Relaxed structures: ZnWSe4

The Zn and W atoms of ZnWSe4 were arranged in different patterns on the sites that they share. All patterns used one cell of 24 atoms with 8 of these sites, and the atoms and the lattice relaxed.

ZnWSe4 (P21212), relaxed in PBEsol (VASP):
{"group": "P2_12_12", "cell": {"a": 5.696, "b": 5.696, "c": 8.137}, "sites": [["Se", "4c", 0.2013, 0.7987, 0.3899], ["Se", "4c", 0.2367, 0.7634, 0.8285], ["W", "2a", 0, 0, 0.629], ["Zn", "2b", 0, 0.5, 0]]}

ZnWSe4 (Pnc2), relaxed in PBEsol (VASP):
{"group": "Pnc2", "cell": {"a": 6.543, "b": 5.32, "c": 7.208}, "sites": [["Se", "4c", 0.2025, 0.726, 0.8985], ["Se", "4c", 0.3256, 0.2302, 0.6108], ["W", "2b", 0.5, 0, 0.8706], ["Zn", "2a", 0, 0, 0.139]]}
